Relaxed structures: Cd3Zn2S4Se

In Cd3Zn2S4Se, every Zn atom was replaced by Mg or Hg. Each began in the structure of Cd3Zn2S4Se, and the atoms and the lattice relaxed within its symmetry.

Cd3Zn2S4Se (R3m), relaxed in revPBE+D3(BJ) (CP2K):
{"group": "R3m", "cell": {"a": 4.003, "c": 50.103}, "sites": [["Cd", "3a", 0, 0, 0.0019], ["Cd", "3a", 0, 0, 0.4048], ["Cd", "3a", 0, 0, 0.5994], ["S", "3a", 0, 0, 0.052], ["S", "3a", 0, 0, 0.4551], ["S", "3a", 0, 0, 0.6493], ["S", "3a", 0, 0, 0.8482], ["Se", "3a", 0, 0, 0.243], ["Zn", "3a", 0, 0, 0.1945], ["Zn", "3a", 0, 0, 0.8018]]}

Cd3Mg2S4Se (R3m), relaxed in PBE (VASP):
{"group": "R3m", "cell": {"a": 4.164, "c": 51.12}, "sites": [["Cd", "3a", 0, 0, 0.3992], ["Cd", "3a", 0, 0, 0.5978], ["Cd", "3a", 0, 0, 0.9987], ["Mg", "3a", 0, 0, 0.2], ["Mg", "3a", 0, 0, 0.8042], ["S", "3a", 0, 0, 0.1518], ["S", "3a", 0, 0, 0.3492], ["S", "3a", 0, 0, 0.5474], ["S", "3a", 0, 0, 0.9484], ["Se", "3a", 0, 0, 0.7535]]}

Cd3Hg2S4Se (R3m), relaxed in PBE (VASP):
{"group": "R3m", "cell": {"a": 4.253, "c": 52.053}, "sites": [["Cd", "3a", 0, 0, 0.001], ["Cd", "3a", 0, 0, 0.3994], ["Cd", "3a", 0, 0, 0.6027], ["Hg", "3a", 0, 0, 0.1983], ["Hg", "3a", 0, 0, 0.7986], ["S", "3a", 0, 0, 0.0505], ["S", "3a", 0, 0, 0.4488], ["S", "3a", 0, 0, 0.652], ["S", "3a", 0, 0, 0.8485], ["Se", "3a", 0, 0, 0.2502]]}

Cd3Hg2S4Se (R3m), relaxed in revPBE+D3(BJ) (CP2K):
{"group": "R3m", "cell": {"a": 4.189, "c": 51.236}, "sites": [["Cd", "3a", 0, 0, 0.001], ["Cd", "3a", 0, 0, 0.3994], ["Cd", "3a", 0, 0, 0.6027], ["Hg", "3a", 0, 0, 0.1983], ["Hg", "3a", 0, 0, 0.7985], ["S", "3a", 0, 0, 0.0505], ["S", "3a", 0, 0, 0.4488], ["S", "3a", 0, 0, 0.6521], ["S", "3a", 0, 0, 0.8485], ["Se", "3a", 0, 0, 0.2502]]}
